Relaxed structures: CdSe

One point defect at a time was put into CdSe: Se vacancy; O interstitial. The perfect cell has 32 atoms. Its lattice was held, and the atoms relaxed.

A neutral Se vacancy in CdSe (F-43m), 32-atom cell, relaxed in PBE (VASP):
31
Lattice="-6.2075 -6.2075 -6.2075 -6.2075 -6.2075 6.2075 -6.2075 6.2075 -6.2075" pbc="T T T"
Se -13.836 -1.468 -10.937
Cd -12.439 -3.069 -9.28
Se -10.783 -1.453 -7.908
Se -13.989 -4.666 -7.736
Cd -9.315 -3.128 -6.32
Cd -12.389 -6.183 -6.187
Cd -12.383 -0.112 -6.214
Cd -9.203 3.068 -6.216
Cd -18.166 -5.966 -5.969
Cd -15.789 -3.616 -5.925
Se -13.989 -7.732 -4.67
Se -14.055 -1.692 -4.736
Se -7.78 -1.529 -4.727
Se -10.832 -4.634 -4.637
Se -4.679 1.522 -4.637
Cd -15.789 -5.922 -3.62
Cd -12.439 -9.277 -3.072
Cd -9.315 -6.317 -3.131
Cd -12.449 -3.075 -3.078
Cd -9.331 0.032 -3.132
Cd -6.532 -2.78 -2.784
Se -14.055 -4.733 -1.696
Se -13.836 -10.933 -1.471
Se -10.783 -7.904 -1.457
Se -7.78 -4.723 -1.533
Se -10.841 -1.532 -1.535
Se -4.587 -1.532 -1.535
Cd -12.383 -6.21 -0.116
Cd -9.331 -3.129 0.029
Se -4.679 -4.634 1.519
Cd -9.203 -6.213 3.064
